Relaxed structures: PbSn4SeTe4

Films of PbSn4SeTe4 with (100) faces were cut to different thicknesses. Each has the bulk's composition, and bare surfaces. Indices refer to the conventional cell of the ordered crystal (I4/mmm). The in-plane lattice was held at the bulk's, and all atoms relaxed.

PbSn4SeTe4 (I4/mmm), relaxed in r2SCAN (VASP):
{"group": "I4/mmm", "cell": {"a": 4.479, "c": 31.675}, "sites": [["Pb", "2a", 0, 0, 0], ["Se", "2b", 0, 0, 0.5], ["Sn", "4e", 0, 0, 0.2013], ["Sn", "4e", 0, 0, 0.4039], ["Te", "4e", 0, 0, 0.1011], ["Te", "4e", 0, 0, 0.3014]]}

The (100) surface of PbSn4SeTe4 (I4/mmm), 4.4 Å film, relaxed in r2SCAN (VASP):
20
Lattice="31.674 0 0 0 4.4784 0 0 0 15.2095" pbc="T T F"
Pb 15.837 2.239 5.525
Te 12.591 2.239 5.952
Te 19.083 2.239 5.952
Sn 9.343 2.239 6.421
Sn 22.331 2.239 6.421
Te 6.178 2.239 6.89
Te 25.496 2.239 6.89
Se 15.837 0 7.265
Sn 2.914 2.239 7.355
Sn 28.761 2.239 7.355
Sn 12.924 0 7.854
Sn 18.751 0 7.854
Se 0 2.239 7.945
Te 9.659 0 8.319
Te 22.015 0 8.319
Sn 6.494 0 8.789
Sn 25.18 0 8.789
Te 3.246 0 9.258
Te 28.428 0 9.258
Pb 0 0 9.685

The (100) surface of PbSn4SeTe4 (I4/mmm), 4.4 Å film, relaxed in PBEsol (VASP):
20
Lattice="31.2829 0 0 0 4.4187 0 0 0 15.2095" pbc="T T F"
Pb 15.641 2.209 5.656
Te 12.401 2.209 5.869
Te 18.882 2.209 5.869
Sn 9.261 2.209 6.526
Sn 22.022 2.209 6.526
Te 6.086 2.209 6.774
Te 25.197 2.209 6.774
Se 15.641 0 7.405
Sn 2.932 2.209 7.423
Sn 28.351 2.209 7.423
Sn 12.71 0 7.787
Sn 18.573 0 7.787
Se 0 2.209 7.804
Te 9.556 0 8.435
Te 21.727 0 8.435
Sn 6.38 0 8.684
Sn 24.902 0 8.684
Te 3.241 0 9.34
Te 28.042 0 9.34
Pb 0 0 9.554

The (100) surface of PbSn4SeTe4 (I4/mmm), 6.6 Å film, relaxed in r2SCAN (VASP):
30
Lattice="31.674 0 0 0 4.4784 0 0 0 17.4189" pbc="T T F"
Te 6.33 2.239 6.54
Te 25.344 2.239 6.54
Se 0 2.239 6.633
Sn 2.777 2.239 6.6
Sn 9.188 2.239 6.573
Te 12.69 2.239 6.603
Te 18.984 2.239 6.603
Sn 22.486 2.239 6.573
Sn 28.897 2.239 6.6
Pb 15.837 2.239 6.692
Pb 0 0 8.709
Te 3.155 0 8.709
Sn 6.378 0 8.709
Te 9.469 0 8.709
Sn 12.74 0 8.709
Se 15.837 0 8.709
Sn 18.934 0 8.709
Te 22.205 0 8.709
Sn 25.296 0 8.709
Te 28.519 0 8.709
Pb 15.837 2.239 10.726
Se 0 2.239 10.786
Sn 2.777 2.239 10.819
Sn 9.188 2.239 10.846
Te 12.69 2.239 10.816
Te 18.984 2.239 10.816
Sn 22.486 2.239 10.846
Sn 28.897 2.239 10.819
Te 6.33 2.239 10.879
Te 25.344 2.239 10.879

The (100) surface of PbSn4SeTe4 (I4/mmm), 6.6 Å film, relaxed in PBEsol (VASP):
30
Lattice="31.2829 0 0 0 4.4187 0 0 0 17.4189" pbc="T T F"
Se 0 2.209 6.644
Sn 2.8 2.209 6.607
Te 6.247 2.209 6.566
Sn 9.155 2.209 6.597
Te 12.506 2.209 6.602
Te 18.777 2.209 6.602
Sn 22.128 2.209 6.597
Te 25.036 2.209 6.566
Sn 28.483 2.209 6.607
Pb 15.641 2.209 6.726
Pb 0 0 8.709
Te 3.145 0 8.709
Sn 6.3 0 8.709
Te 9.385 0 8.709
Sn 12.566 0 8.709
Se 15.641 0 8.709
Sn 18.717 0 8.709
Te 21.898 0 8.709
Sn 24.983 0 8.709
Te 28.138 0 8.709
Pb 15.641 2.209 10.693
Se 0 2.209 10.775
Sn 2.8 2.209 10.812
Sn 9.155 2.209 10.822
Te 12.506 2.209 10.817
Te 18.777 2.209 10.817
Sn 22.128 2.209 10.822
Sn 28.483 2.209 10.812
Te 6.247 2.209 10.853
Te 25.036 2.209 10.853

The (100) surface of PbSn4SeTe4 (I4/mmm), 8.8 Å film, relaxed in r2SCAN (VASP):
40
Lattice="31.674 0 0 0 4.4784 0 0 0 19.6284" pbc="T T F"
Te 12.574 2.239 5.913
Te 19.1 2.239 5.913
Pb 15.837 2.239 5.999
Sn 9.34 2.239 6.401
Sn 22.334 2.239 6.401
Te 6.174 2.239 6.556
Te 25.5 2.239 6.556
Sn 2.907 2.239 7.066
Sn 28.767 2.239 7.066
Se 0 2.239 7.4
Se 15.837 0 7.791
Sn 12.748 0 7.86
Sn 18.926 0 7.86
Te 9.585 0 8.34
Te 22.089 0 8.34
Sn 6.37 0 8.491
Sn 25.304 0 8.491
Te 3.23 0 9.002
Te 28.444 0 9.002
Pb 0 0 9.224
Pb 15.837 2.239 10.405
Te 12.607 2.239 10.626
Te 19.067 2.239 10.626
Sn 9.467 2.239 11.137
Sn 22.207 2.239 11.137
Te 6.252 2.239 11.289
Te 25.422 2.239 11.289
Se 0 2.239 11.838
Sn 3.089 2.239 11.769
Sn 28.585 2.239 11.769
Se 15.837 0 12.228
Sn 12.93 0 12.562
Sn 18.744 0 12.562
Te 9.663 0 13.073
Te 22.011 0 13.073
Sn 6.497 0 13.227
Sn 25.177 0 13.227
Pb 0 0 13.629
Te 3.263 0 13.715
Te 28.411 0 13.715

The (100) surface of PbSn4SeTe4 (I4/mmm), 8.8 Å film, relaxed in PBEsol (VASP):
40
Lattice="31.2829 0 0 0 4.4187 0 0 0 19.6284" pbc="T T F"
Te 12.408 2.209 5.959
Te 18.875 2.209 5.959
Pb 15.641 2.209 6.224
Te 6.095 2.209 6.575
Sn 9.261 2.209 6.56
Sn 22.022 2.209 6.56
Te 25.188 2.209 6.575
Sn 2.922 2.209 7.189
Sn 28.361 2.209 7.189
Se 0 2.209 7.27
Sn 12.588 0 7.931
Sn 18.695 0 7.931
Se 15.641 0 8.032
Sn 6.29 0 8.529
Te 9.473 0 8.521
Te 21.81 0 8.521
Sn 24.993 0 8.529
Pb 0 0 9.11
Te 3.207 0 9.154
Te 28.076 0 9.154
Te 12.434 2.209 10.475
Pb 15.641 2.209 10.518
Te 18.849 2.209 10.475
Te 6.169 2.209 11.107
Sn 9.351 2.209 11.099
Sn 21.932 2.209 11.099
Te 25.114 2.209 11.107
Se 0 2.209 11.596
Sn 3.053 2.209 11.697
Sn 28.23 2.209 11.697
Sn 12.719 0 12.439
Se 15.641 0 12.359
Sn 18.564 0 12.439
Sn 6.38 0 13.069
Te 9.547 0 13.053
Te 21.736 0 13.053
Sn 24.903 0 13.069
Pb 0 0 13.405
Te 3.234 0 13.67
Te 28.049 0 13.67
